Crystal record: Sc2SnTe (R3m)

Sc2SnTe was derived from Sc2GeTe (R3m) by replacing Ge by Sn.

Method
r2SCAN: meta-GGA DFT (our DFT code), gave the structure
PBEsol: plane-wave DFT (our DFT code), relaxed for itself

Computing times, on virtual CPUs of a shared AMD EPYC server
Method | k-points | One run
r2SCAN (our DFT code) | 10×10×10 | 52 s on 1 CPU
PBEsol (our DFT code) | 10×10×10 | 41 s on 1 CPU
revTPSS (VASP) | 10×10×10 | not given
MS0 (VASP) | 10×10×10 | not given
HISS (our DFT code) | 8×8×8 | 65 s on 6 CPUs
HSE06 (our DFT code) | 8×8×8 | 72 s on 6 CPUs
One run is the wall time to compute the 4-atom cell from scratch, at fixed geometry with those k-points, plus any analysis of its bands, orbitals and charges, which differs between methods.

The plasma energy is the unscreened one, from the bands' slopes on the Fermi surface, which was sampled on a fine grid of its own, and not on the k-mesh. It is not the plasmon's energy, which is shifted by transitions between bands. Among metals that have been measured, Drude fits to optical data mostly come within 10% of such values for simple and noble metals. They are up to about 40% lower for transition metals and their compounds, and lower still for strongly correlated ones. The mean over directions is a root mean square. The resistivity is only the part that phonons cause in a perfect, ordered crystal, by the Boltzmann equation with harmonic phonons and no thermal expansion. In tests, half of 74 compounds measured 1.1 to 2 times r2SCAN's value, or 1.2 to 2.1 times PBEsol's, in part from their defects. A quarter measured more, carbides often several times as much, and a few about a third less than was computed. The mean over directions is the inverse of the mean conductivity, and is near a polycrystal's value.

Structure
The crystal is trigonal (R3m). Its primitive cell in extended XYZ format, in Å:
4
Lattice="2.0716 3.5881 0 -2.0716 3.5881 0 0 -2.3921 7.0516" pbc="T T T"
Sc 0 4.784 6.944
Sc 0 4.784 3.15
Sn 0 2.392 1.562
Te 0 0 4.999

Properties
Property | Method and value
Formation energy (eV/atom) | r2SCAN gives −0.942, PBEsol gives −0.843
Volume per atom (Å³) | r2SCAN gives 26.21, PBEsol gives 25.02
Resistivity from phonons at 300 K (mean over directions), in μΩ cm | PBEsol gives 48.0
Drude plasma energy (mean over directions), in eV | r2SCAN gives 2.03, PBEsol gives 2.67

It has no band gap in r2SCAN, and the states at the Fermi level are mainly Sc d. It has none in HISS or HSE06 either.

Stability
At 0 K, r2SCAN finds no imaginary vibration in a supercell of 256 atoms.